Relaxed structures: NbMo3S8

In NbMo3S8, one S atom in 16 (site 1 of 4) was replaced by P or Sb. All runs used one cell of 24 atoms, in which the atoms and the lattice relaxed.

NbMo3S8 (Pmm2), relaxed in r2SCAN+rVV10 (VASP):
{"group": "Pmm2", "cell": {"a": 3.22, "b": 12.249, "c": 5.579}, "sites": [["Mo", "1a", 0, 0, 0.6666], ["Mo", "1b", 0, 0.5, 0.3362], ["Mo", "1c", 0.5, 0, 0.1667], ["Nb", "1d", 0.5, 0.5, 0.8296], ["S", "2g", 0, 0.1256, 0.3334], ["S", "2g", 0, 0.3714, 0.6626], ["S", "2h", 0.5, 0.1256, 0.8333], ["S", "2h", 0.5, 0.374, 0.1712]]}

P substituting for S (site 1 of 4) in NbMo3S8 (Pmm2), 1 in 16, relaxed in PBE+D3(BJ) (VASP):
24
Lattice="-6.3763 0 0 3.1882 -0.0022 5.5261 0 11.8565 -0.0049" pbc="T T T"
S -3.188 1.559 0.919
S 0 1.562 0.93
Nb -3.188 5.932 0.927
Nb 0 5.923 0.884
S -3.188 10.317 0.929
S 0 10.323 0.922
Mo -4.782 0.015 1.85
Mo -1.594 0.015 1.85
S -4.779 4.343 1.849
S -1.597 4.343 1.849
S -4.791 7.504 1.865
S -1.585 7.504 1.865
S -1.582 1.562 3.698
S 1.582 1.562 3.698
Mo -1.561 5.904 3.69
Mo 1.561 5.904 3.69
S -1.599 10.318 3.684
S 1.599 10.318 3.684
P 0 4.3 4.54
Mo -3.188 0.017 4.613
Mo 0 -0.001 4.613
S -3.188 4.343 4.569
S -3.188 7.479 4.578
S 0 7.491 4.572

Sb substituting for S (site 1 of 4) in NbMo3S8 (Pmm2), 1 in 16, relaxed in PBE+D3(BJ) (VASP):
24
Lattice="-6.3659 0 0 3.1829 0.0192 5.4922 0 12.304 0.0421" pbc="T T T"
S -3.183 1.492 0.908
S 0 1.503 0.901
Nb -3.183 6.299 0.935
Nb 0 6.267 0.949
S -3.183 10.686 0.951
S 0 10.682 0.955
S -4.786 4.672 1.879
S -1.58 4.672 1.879
S -4.762 7.864 1.894
S -1.604 7.864 1.894
Mo -4.778 12.241 1.86
Mo -1.588 12.241 1.86
S -1.6 1.499 3.642
S 1.6 1.499 3.642
Mo -1.577 6.29 3.721
Mo 1.577 6.29 3.721
S -1.59 10.695 3.7
S 1.59 10.695 3.7
Sb 0 4.126 4.516
S -3.183 4.705 4.613
S -3.183 7.844 4.573
S 0 7.857 4.583
Mo -3.183 12.249 4.613
Mo 0 12.257 4.608

Sb substituting for S (site 1 of 4) in NbMo3S8 (Pmm2), 1 in 16, relaxed in r2SCAN+rVV10 (VASP):
24
Lattice="-6.4355 0 0 3.2177 0.0228 5.5487 0 12.6868 0.0492" pbc="T T T"
S -3.218 1.464 0.914
S 0 1.472 0.907
Nb -3.218 6.511 0.952
Nb 0 6.479 0.965
S -3.218 11.064 0.966
S 0 11.061 0.97
S -4.835 4.899 1.904
S -1.601 4.899 1.904
S -4.815 8.059 1.919
S -1.621 8.059 1.919
Mo -4.829 12.608 1.885
Mo -1.607 12.608 1.885
S -1.617 1.473 3.677
S 1.617 1.473 3.677
S -1.606 11.075 3.744
S 1.606 11.075 3.744
Mo -1.595 6.496 3.769
Mo 1.595 6.496 3.769
Sb 0 4.353 4.55
S -3.218 8.043 4.627
S 0 8.047 4.635
S -3.218 4.931 4.668
Mo -3.218 12.618 4.664
Mo 0 12.628 4.66
